Relaxed structures: Mg2CdZn3O6

Films of Mg2CdZn3O6 with (10-10) faces were cut to different thicknesses. Each has the bulk's composition, and bare surfaces. Indices refer to the conventional cell of the ordered crystal (P31m). On the hexagonal axes of the simpler crystal in which Mg and Cd aren't told apart, (10-10) is of the type {11-20}. The in-plane lattice was held at the bulk's, and all atoms relaxed.

The (10-10) surface of Mg2CdZn3O6 (P31m), 5.0 Å film, relaxed in PBEsol:
12
Lattice="5.7318 0 0 0 5.2417 0 0 0 16.5947" pbc="T T F"
O 0.013 4.549 6.47
Mg 1.755 0.035 6.728
O 1.925 1.921 6.687
Zn 0.258 2.745 6.858
O 4.782 2.145 8.297
Zn 2.854 2.563 8.297
O 2.653 4.547 8.297
Cd 4.738 5.173 8.297
Zn 0.258 2.745 9.737
Mg 1.755 0.035 9.866
O 1.925 1.921 9.908
O 0.013 4.549 10.125

The (10-10) surface of Mg2CdZn3O6 (P31m), 9.9 Å film, relaxed in PBEsol:
24
Lattice="5.7318 0 0 0 5.2417 0 0 0 21.5587" pbc="T T F"
O 0.027 4.54 6.446
Mg 1.759 0.043 6.704
O 1.908 1.928 6.717
Zn 0.249 2.757 6.949
O 2.679 4.567 8.245
Cd 4.758 5.192 8.235
Zn 2.846 2.596 8.279
O 4.775 2.165 8.357
O 1.915 1.961 9.946
Mg 1.907 5.213 9.939
Zn 0.04 2.62 10.041
O 0.065 4.588 10.081
Zn 2.906 2.62 11.518
O 2.931 4.588 11.478
O 4.781 1.961 11.612
Mg 4.773 5.213 11.619
O 1.909 2.165 13.201
Zn 5.712 2.596 13.28
O 5.545 4.567 13.314
Cd 1.892 5.192 13.324
Zn 3.115 2.757 14.61
O 4.774 1.928 14.842
Mg 4.625 0.043 14.855
O 2.893 4.54 15.113

The (10-10) surface of Mg2CdZn3O6 (P31m), 14.9 Å film, relaxed in PBEsol:
36
Lattice="5.7318 0 0 0 5.2417 0 0 0 26.5227" pbc="T T F"
O 0.027 4.535 6.431
Mg 1.757 0.039 6.697
O 1.904 1.923 6.739
Zn 0.245 2.758 6.957
O 2.68 4.565 8.235
Cd 4.755 5.196 8.217
Zn 2.841 2.595 8.302
O 4.772 2.165 8.368
Mg 1.909 5.218 9.925
O 1.915 1.966 9.976
Zn 0.039 2.626 10.048
O 0.068 4.593 10.058
O 2.945 4.585 11.448
O 4.776 1.968 11.626
Zn 2.894 2.619 11.574
Mg 4.779 5.224 11.594
O 1.914 2.188 13.261
Zn 5.696 2.623 13.261
O 5.568 4.589 13.261
Cd 1.92 5.195 13.261
O 4.776 1.968 14.897
Zn 2.894 2.619 14.948
Mg 4.779 5.224 14.929
O 2.945 4.585 15.074
O 1.915 1.966 16.547
Zn 0.039 2.626 16.475
O 0.068 4.593 16.465
Mg 1.909 5.218 16.598
O 4.772 2.165 18.155
Zn 2.841 2.595 18.22
O 2.68 4.565 18.287
Cd 4.755 5.196 18.306
Zn 0.245 2.758 19.565
Mg 1.757 0.039 19.826
O 1.904 1.923 19.784
O 0.027 4.535 20.091
